Zr2PtNiGe2 (R3m)

This crystal was derived from Ti2PtNiGe2 (R3m; itself made from TiPtGe by substitution) by replacing Ti by Zr.

The geometry is from HSE06 (our DFT code, 420 eV cutoff) under symmetry constraints. Single-point runs followed with G0W0@r2SCAN (VASP). Values from r2SCAN (our DFT code) follow a separate relaxation.

Computing times, on virtual CPUs of a shared AMD EPYC server
Method | k-points | One run
HSE06 (our DFT code) | 5×5×5 | 50 s on 2 CPUs
r2SCAN (our DFT code) | 7×7×7 | 47 s on 1 CPU
TPSS (VASP) | 7×7×7 | not given
SCAN+rVV10 (VASP) | 7×7×7 | not given
CAM-B3LYP (our DFT code) | 4×4×4 | 82 s on 1 CPU
G0W0@r2SCAN (VASP) | 5×5×5 | not given
evGW0@r2SCAN (VASP) | 4×4×4 | not given
One run is the wall time to compute the 6-atom cell from scratch, at fixed geometry with those k-points, plus any analysis of its bands, orbitals and charges, which differs between methods. Semilocal runs correct the energies, forces and stresses of HSE06 (our DFT code) and CAM-B3LYP (our DFT code) for a coarse k-mesh, and a single run's time leaves them out.

The G0W0@r2SCAN k-mesh misses a band edge, which was reached by a step of 0.09 eV along the r2SCAN bands. The properties listed below are for a state with no moment on Ni. Spin-orbit coupling is left out of the properties listed below, though the crystal holds Pt.

Property | Method and value
Band gap (eV) | HSE06 gives 1.13, G0W0@r2SCAN gives 1.29, r2SCAN gives 0.95
Formation energy (eV/atom) | HSE06 gives −1.033, r2SCAN gives −0.971
Volume per atom (Å³) | HSE06 gives 18.06, r2SCAN gives 18.21
Harmonic-mean electron mass (m_e) | r2SCAN gives 1.312
Harmonic-mean hole mass (m_e) | r2SCAN gives 0.61

In HSE06 the gap is indirect. The self-consistent evGW0@r2SCAN in the program VASP gives a band gap of 1.30 eV. CAM-B3LYP typically makes a semiconductor's gap 2.5 eV too wide. The hybrid CAM-B3LYP in our DFT code disagrees on the band gap, giving 3.39 eV.

At 0 K, HSE06 finds no imaginary vibration at the zone centre.

{"space_group": "R3m (No. 160, hexagonal axes)", "abc_angstrom": [4.248, 4.248, 20.806], "angles": [90, 90, 120], "sites": [["Zr", "3a", 0, 0, 0.0035], ["Zr", "3a", 0, 0, 0.4959], ["Ni", "3a", 0, 0, 0.3745], ["Ge", "3a", 0, 0, 0.2538], ["Ge", "3a", 0, 0, 0.747], ["Pt", "3a", 0, 0, 0.8754]]}